Relaxed structures: NiSi2

One point defect at a time was put into NiSi2: Si vacancy; Ni vacancy; N interstitial. The perfect cell has 24 atoms. Its lattice was held, and the atoms relaxed.

A neutral Si vacancy in NiSi2 (Fm-3m), 24-atom cell, relaxed in PBEsol (VASP):
{"group": "F-43m", "cell": {"a": 10.782}, "sites": [["Ni", "16e", 0.1245, 0.1245, 0.6245], ["Ni", "16e", 0.1277, 0.1277, 0.1277], ["Si", "4b", 0, 0, 0.5], ["Si", "4c", 0.25, 0.25, 0.25], ["Si", "4d", 0.25, 0.25, 0.75], ["Si", "24f", 0, 0, 0.2439], ["Si", "24g", 0.0006, 0.25, 0.25]]}

A neutral N interstitial in NiSi2 (Fm-3m), 24-atom cell, relaxed in PBEsol (VASP):
25
Lattice="-3.8122 -3.8122 5.3912 -3.8122 3.8122 5.3912 -7.6243 0 0" pbc="T T T"
Ni -7.534 -0.091 0.135
Si -5.618 0.138 1.291
Si -1.905 0.073 1.336
Ni -1.961 -1.811 2.655
Si -7.644 -1.793 3.951
Si -5.832 0.02 3.951
Si -9.583 0.053 4.035
Si -3.863 1.895 4.037
Si -7.677 1.959 4.035
Si -3.601 -1.938 4.175
Ni -7.568 -3.66 5.288
Ni -3.964 -0.056 5.288
Ni -7.72 0.096 5.399
Si -11.51 -1.907 6.728
Si -7.678 -1.803 6.726
Si -9.66 0.05 6.678
Si -5.822 0.054 6.726
Si -11.574 1.806 6.682
Si -7.674 2.035 6.678
Ni -9.709 2.085 7.802
Ni -9.625 -1.851 8.046
Ni -5.776 -1.848 8.097
N -8.562 0.938 8.744
Si -13.332 0.051 9.428
Si -9.498 -0.211 9.566
